Relaxed structures: CoPt3Cu2

Biaxial strain was applied to CoPt3Cu2 in the (11-20) plane. Positive strain is tensile. The atoms and the rest of the lattice relaxed, so that the only stress is the imposed one.

CoPt3Cu2 (P3m1), -1.5% biaxial strain in the (11-20) plane, spin-polarized, relaxed in PBEsol (VASP):
{"group": "Cm", "cell": {"a": 4.574, "b": 2.715, "c": 12.651, "beta": 90.0}, "sites": [["Co", "2a", 0.3325, 0, 0.1754], ["Cu", "2a", 0.1679, 0.5, 0.3272], ["Cu", "2a", 0.3341, 0, 0.6613], ["Pt", "2a", 0.0012, 0, 0.4945], ["Pt", "2a", 0.1674, 0.5, 0.8266], ["Pt", "2a", 0.4969, 0.5, 0.0149]]}

CoPt3Cu2 (P3m1), -3% biaxial strain in the (11-20) plane, spin-polarized, relaxed in PBEsol (VASP):
{"group": "Cm", "cell": {"a": 4.504, "b": 2.76, "c": 12.458, "beta": 90.0}, "sites": [["Co", "2a", 0.3317, 0, 0.1759], ["Cu", "2a", 0.1689, 0.5, 0.3272], ["Cu", "2a", 0.3349, 0, 0.6612], ["Pt", "2a", 0.0023, 0, 0.4944], ["Pt", "2a", 0.1681, 0.5, 0.8266], ["Pt", "2a", 0.494, 0.5, 0.0149]]}

CoPt3Cu2 (P3m1), -4.5% biaxial strain in the (11-20) plane, spin-polarized, relaxed in PBEsol (VASP):
{"group": "Cm", "cell": {"a": 4.434, "b": 2.826, "c": 12.266, "beta": 90.0}, "sites": [["Co", "2a", 0.3314, 0, 0.1761], ["Cu", "2a", 0.1703, 0.5, 0.327], ["Cu", "2a", 0.3353, 0, 0.6611], ["Pt", "2a", 0.0034, 0, 0.4942], ["Pt", "2a", 0.1683, 0.5, 0.8266], ["Pt", "2a", 0.4913, 0.5, 0.0149]]}

CoPt3Cu2 (P3m1), -4.5% biaxial strain in the (11-20) plane, other dimensions held, spin-polarized, relaxed in PBEsol (VASP):
{"group": "Cm", "cell": {"a": 4.434, "b": 2.681, "c": 12.266, "beta": 90.0}, "sites": [["Co", "2a", 0.3317, 0, 0.1771], ["Cu", "2a", 0.1685, 0.5, 0.3268], ["Cu", "2a", 0.3347, 0, 0.6607], ["Pt", "2a", 0.0019, 0, 0.4939], ["Pt", "2a", 0.1679, 0.5, 0.8264], ["Pt", "2a", 0.4954, 0.5, 0.0151]]}
